Relaxed structures: LaFe2Si

In LaFe2Si, every Si atom was replaced by Ga or Ge. Each began in the structure of LaFe2Si, and the atoms and the lattice relaxed within its symmetry.

LaFe2Si (P63/mmc), spin-polarized, relaxed in PBEsol (our DFT code):
{"group": "P6_3/mmc", "cell": {"a": 4.043, "c": 10.055}, "sites": [["Fe", "4f", "1/3", "2/3", 0.522], ["La", "2c", "1/3", "2/3", 0.25], ["Si", "2a", 0, 0, 0]]}

LaFe2Si (P63/mmc), spin-polarized, relaxed in optPBE-vdW (VASP):
{"group": "P6_3/mmc", "cell": {"a": 4.105, "c": 10.228}, "sites": [["Fe", "4f", "1/3", "2/3", 0.5237], ["La", "2c", "1/3", "2/3", 0.25], ["Si", "2a", 0, 0, 0]]}

LaFe2Ga (P63/mmc), spin-polarized, relaxed in PBEsol (our DFT code) (doubtful: two programs disagree under PBEsol):
{"group": "P6_3/mmc", "cell": {"a": 4.164, "c": 9.807}, "sites": [["Fe", "4f", "1/3", "2/3", 0.5164], ["Ga", "2a", 0, 0, 0], ["La", "2c", "1/3", "2/3", 0.25]]}

LaFe2Ga (P63/mmc), spin-polarized, relaxed in optPBE-vdW (VASP) (doubtful):
{"group": "P6_3/mmc", "cell": {"a": 4.235, "c": 10.006}, "sites": [["Fe", "4f", "1/3", "2/3", 0.5245], ["Ga", "2a", 0, 0, 0], ["La", "2c", "1/3", "2/3", 0.25]]}

LaFe2Ga (P63/mmc), spin-polarized, relaxed in HSE06 (our DFT code):
{"group": "P6_3/mmc", "cell": {"a": 4.373, "c": 10.002}, "sites": [["Fe", "4f", "1/3", "2/3", 0.539], ["Ga", "2a", 0, 0, 0], ["La", "2c", "1/3", "2/3", 0.25]]}

LaFe2Ge (P63/mmc), spin-polarized, relaxed in optPBE-vdW (VASP):
{"group": "P6_3/mmc", "cell": {"a": 4.191, "c": 10.168}, "sites": [["Fe", "4f", "1/3", "2/3", 0.5235], ["Ge", "2a", 0, 0, 0], ["La", "2c", "1/3", "2/3", 0.25]]}

LaFe2Ga (P63/mmc), held on the lattice of LaFe2Si, spin-polarized, relaxed in r2SCAN (our DFT code):
{"group": "P6_3/mmc", "cell": {"a": 4.098, "c": 10.345}, "sites": [["Fe", "4f", "1/3", "2/3", 0.5373], ["Ga", "2a", 0, 0, 0], ["La", "2c", "1/3", "2/3", 0.25]]}

LaFe2Ga (P63/mmc), held on the lattice of LaFe2Si, spin-polarized, relaxed in PBEsol (our DFT code):
{"group": "P6_3/mmc", "cell": {"a": 4.043, "c": 10.055}, "sites": [["Fe", "4f", "1/3", "2/3", 0.517], ["Ga", "2a", 0, 0, 0], ["La", "2c", "1/3", "2/3", 0.25]]}

LaFe2Ga (P63/mmc), held on the lattice of LaFe2Si, spin-polarized, relaxed in optPBE-vdW (VASP) (doubtful):
{"group": "P6_3/mmc", "cell": {"a": 4.105, "c": 10.228}, "sites": [["Fe", "4f", "1/3", "2/3", 0.5256], ["Ga", "2a", 0, 0, 0], ["La", "2c", "1/3", "2/3", 0.25]]}

LaFe2Ga (P63/mmc), held on the lattice of LaFe2Si, spin-polarized, relaxed in HSE06 (our DFT code):
{"group": "P6_3/mmc", "cell": {"a": 4.207, "c": 10.514}, "sites": [["Fe", "4f", "1/3", "2/3", 0.5383], ["Ga", "2a", 0, 0, 0], ["La", "2c", "1/3", "2/3", 0.25]]}
